Relaxed structures: MoRu3Co2

In MoRu3Co2, every Mo atom was replaced by Nb, Ta or W. Each began in the structure of MoRu3Co2, and the atoms and the lattice relaxed within its symmetry.

MoRu3Co2 (P-6m2), spin-polarized, relaxed in AM05 (VASP):
{"group": "P-6m2", "cell": {"a": 2.656, "c": 12.402}, "sites": [["Co", "2g", 0, 0, 0.3409], ["Mo", "1a", 0, 0, 0], ["Ru", "1d", "1/3", "2/3", 0.5], ["Ru", "2h", "1/3", "2/3", 0.1785]]}

MoRu3Co2 (P-6m2), spin-polarized, relaxed in r2SCAN+rVV10 (our DFT code):
{"group": "P-6m2", "cell": {"a": 2.681, "c": 12.504}, "sites": [["Co", "2g", 0, 0, 0.3397], ["Mo", "1a", 0, 0, 0], ["Ru", "1d", "1/3", "2/3", 0.5], ["Ru", "2h", "1/3", "2/3", 0.1758]]}

MoRu3Co2 (P-6m2), spin-polarized, relaxed in rMS-RPBEl (VASP):
{"group": "P-6m2", "cell": {"a": 2.685, "c": 12.498}, "sites": [["Co", "2g", 0, 0, 0.3409], ["Mo", "1a", 0, 0, 0], ["Ru", "1d", "1/3", "2/3", 0.5], ["Ru", "2h", "1/3", "2/3", 0.1772]]}

MoRu3Co2 (P-6m2), spin-polarized, relaxed in HISS (our DFT code) (doubtful):
{"group": "P-6m2", "cell": {"a": 2.755, "c": 12.565}, "sites": [["Co", "2g", 0, 0, 0.3369], ["Mo", "1a", 0, 0, 0], ["Ru", "1d", "1/3", "2/3", 0.5], ["Ru", "2h", "1/3", "2/3", 0.1641]]}

MoRu3Co2 (P-6m2), spin-polarized, relaxed in HSE06 (our DFT code) (doubtful):
{"group": "P-6m2", "cell": {"a": 2.749, "c": 12.549}, "sites": [["Co", "2g", 0, 0, 0.3384], ["Mo", "1a", 0, 0, 0], ["Ru", "1d", "1/3", "2/3", 0.5], ["Ru", "2h", "1/3", "2/3", 0.1656]]}

NbRu3Co2 (P-6m2), spin-polarized, relaxed in PBEsol (our DFT code):
{"group": "P-6m2", "cell": {"a": 2.678, "c": 12.64}, "sites": [["Co", "2g", 0, 0, 0.3437], ["Nb", "1a", 0, 0, 0], ["Ru", "1d", "1/3", "2/3", 0.5], ["Ru", "2h", "1/3", "2/3", 0.1865]]}

NbRu3Co2 (P-6m2), spin-polarized, relaxed in AM05 (VASP):
{"group": "P-6m2", "cell": {"a": 2.672, "c": 12.62}, "sites": [["Co", "2g", 0, 0, 0.3441], ["Nb", "1a", 0, 0, 0], ["Ru", "1d", "1/3", "2/3", 0.5], ["Ru", "2h", "1/3", "2/3", 0.1876]]}

NbRu3Co2 (P-6m2), spin-polarized, relaxed in r2SCAN+rVV10 (our DFT code):
{"group": "P-6m2", "cell": {"a": 2.694, "c": 12.728}, "sites": [["Co", "2g", 0, 0, 0.3418], ["Nb", "1a", 0, 0, 0], ["Ru", "1d", "1/3", "2/3", 0.5], ["Ru", "2h", "1/3", "2/3", 0.1843]]}

NbRu3Co2 (P-6m2), spin-polarized, relaxed in rMS-RPBEl (VASP):
{"group": "P-6m2", "cell": {"a": 2.696, "c": 12.694}, "sites": [["Co", "2g", 0, 0, 0.3437], ["Nb", "1a", 0, 0, 0], ["Ru", "1d", "1/3", "2/3", 0.5], ["Ru", "2h", "1/3", "2/3", 0.1852]]}

TaRu3Co2 (P-6m2), spin-polarized, relaxed in PBEsol (our DFT code):
{"group": "P-6m2", "cell": {"a": 2.69, "c": 12.588}, "sites": [["Co", "2g", 0, 0, 0.3437], ["Ru", "1d", "1/3", "2/3", 0.5], ["Ru", "2h", "1/3", "2/3", 0.1864], ["Ta", "1a", 0, 0, 0]]}

TaRu3Co2 (P-6m2), spin-polarized, relaxed in AM05 (VASP):
{"group": "P-6m2", "cell": {"a": 2.68, "c": 12.56}, "sites": [["Co", "2g", 0, 0, 0.3438], ["Ru", "1d", "1/3", "2/3", 0.5], ["Ru", "2h", "1/3", "2/3", 0.1868], ["Ta", "1a", 0, 0, 0]]}

TaRu3Co2 (P-6m2), spin-polarized, relaxed in r2SCAN+rVV10 (our DFT code):
{"group": "P-6m2", "cell": {"a": 2.707, "c": 12.68}, "sites": [["Co", "2g", 0, 0, 0.3413], ["Ru", "1d", "1/3", "2/3", 0.5], ["Ru", "2h", "1/3", "2/3", 0.1837], ["Ta", "1a", 0, 0, 0]]}

TaRu3Co2 (P-6m2), spin-polarized, relaxed in rMS-RPBEl (VASP):
{"group": "P-6m2", "cell": {"a": 2.705, "c": 12.651}, "sites": [["Co", "2g", 0, 0, 0.3435], ["Ru", "1d", "1/3", "2/3", 0.5], ["Ru", "2h", "1/3", "2/3", 0.1849], ["Ta", "1a", 0, 0, 0]]}

WRu3Co2 (P-6m2), spin-polarized, relaxed in PBEsol (our DFT code):
{"group": "P-6m2", "cell": {"a": 2.678, "c": 12.434}, "sites": [["Co", "2g", 0, 0, 0.3413], ["Ru", "1d", "1/3", "2/3", 0.5], ["Ru", "2h", "1/3", "2/3", 0.1792], ["W", "1a", 0, 0, 0]]}

WRu3Co2 (P-6m2), spin-polarized, relaxed in AM05 (VASP):
{"group": "P-6m2", "cell": {"a": 2.666, "c": 12.395}, "sites": [["Co", "2g", 0, 0, 0.3412], ["Ru", "1d", "1/3", "2/3", 0.5], ["Ru", "2h", "1/3", "2/3", 0.179], ["W", "1a", 0, 0, 0]]}

WRu3Co2 (P-6m2), spin-polarized, relaxed in r2SCAN+rVV10 (our DFT code):
{"group": "P-6m2", "cell": {"a": 2.691, "c": 12.512}, "sites": [["Co", "2g", 0, 0, 0.3401], ["Ru", "1d", "1/3", "2/3", 0.5], ["Ru", "2h", "1/3", "2/3", 0.1765], ["W", "1a", 0, 0, 0]]}

WRu3Co2 (P-6m2), spin-polarized, relaxed in rMS-RPBEl (VASP):
{"group": "P-6m2", "cell": {"a": 2.695, "c": 12.495}, "sites": [["Co", "2g", 0, 0, 0.3412], ["Ru", "1d", "1/3", "2/3", 0.5], ["Ru", "2h", "1/3", "2/3", 0.1776], ["W", "1a", 0, 0, 0]]}

WRu3Co2 (P-6m2), spin-polarized, relaxed in HISS (our DFT code) (doubtful):
{"group": "P-6m2", "cell": {"a": 2.769, "c": 12.572}, "sites": [["Co", "2g", 0, 0, 0.3379], ["Ru", "1d", "1/3", "2/3", 0.5], ["Ru", "2h", "1/3", "2/3", 0.1653], ["W", "1a", 0, 0, 0]]}

WRu3Co2 (P-6m2), spin-polarized, relaxed in HSE06 (our DFT code) (doubtful):
{"group": "P-6m2", "cell": {"a": 2.763, "c": 12.547}, "sites": [["Co", "2g", 0, 0, 0.3392], ["Ru", "1d", "1/3", "2/3", 0.5], ["Ru", "2h", "1/3", "2/3", 0.1669], ["W", "1a", 0, 0, 0]]}
